Relaxed structures: CrSi

A uniaxial stress strained CrSi along [100]. Positive strain is tensile. The atoms and the rest of the lattice relaxed, so that the only stress is the imposed one.

CrSi (P21/c), -1% uniaxial strain along [100], relaxed in r2SCAN (VASP):
{"group": "P2_1/c", "cell": {"a": 4.426, "b": 4.45, "c": 5.312, "beta": 117.02}, "sites": [["Cr", "4e", 0.1632, 0.6367, 0.887], ["Si", "4e", 0.3403, 0.1407, 0.0994]]}

CrSi (P21/c), -1% uniaxial strain along [100], relaxed in PBEsol (VASP):
{"group": "P2_1/c", "cell": {"a": 4.419, "b": 4.452, "c": 5.301, "beta": 117.17}, "sites": [["Cr", "4e", 0.1651, 0.6375, 0.888], ["Si", "4e", 0.3365, 0.1411, 0.0977]]}

CrSi (P21/c), -2% uniaxial strain along [100], relaxed in r2SCAN (VASP):
{"group": "P2_1/c", "cell": {"a": 4.381, "b": 4.461, "c": 5.323, "beta": 116.84}, "sites": [["Cr", "4e", 0.1641, 0.6351, 0.8887], ["Si", "4e", 0.3393, 0.139, 0.0988]]}

CrSi (P21/c), -2% uniaxial strain along [100], relaxed in PBEsol (VASP):
{"group": "P2_1/c", "cell": {"a": 4.374, "b": 4.463, "c": 5.312, "beta": 116.98}, "sites": [["Cr", "4e", 0.1661, 0.6358, 0.8895], ["Si", "4e", 0.3357, 0.1395, 0.0973]]}

CrSi (P21/c), -3% uniaxial strain along [100], relaxed in r2SCAN (VASP):
{"group": "P2_1/c", "cell": {"a": 4.336, "b": 4.472, "c": 5.336, "beta": 116.68}, "sites": [["Cr", "4e", 0.1651, 0.6334, 0.8903], ["Si", "4e", 0.3385, 0.1371, 0.0984]]}

CrSi (P21/c), -3% uniaxial strain along [100], relaxed in PBEsol (VASP):
{"group": "P2_1/c", "cell": {"a": 4.329, "b": 4.472, "c": 5.323, "beta": 116.88}, "sites": [["Cr", "4e", 0.1668, 0.6342, 0.8907], ["Si", "4e", 0.3352, 0.1378, 0.097]]}

CrSi (P21/c), -3% uniaxial strain along [100], other dimensions held, relaxed in r2SCAN (VASP):
{"group": "P2_1/c", "cell": {"a": 4.336, "b": 4.439, "c": 5.271, "beta": 116.5}, "sites": [["Cr", "4e", 0.1638, 0.6349, 0.8897], ["Si", "4e", 0.3398, 0.1388, 0.0992]]}

CrSi (P21/c), -3% uniaxial strain along [100], other dimensions held, relaxed in PBEsol (VASP):
{"group": "P2_1/c", "cell": {"a": 4.329, "b": 4.442, "c": 5.259, "beta": 116.67}, "sites": [["Cr", "4e", 0.166, 0.6358, 0.8903], ["Si", "4e", 0.3361, 0.1394, 0.0975]]}
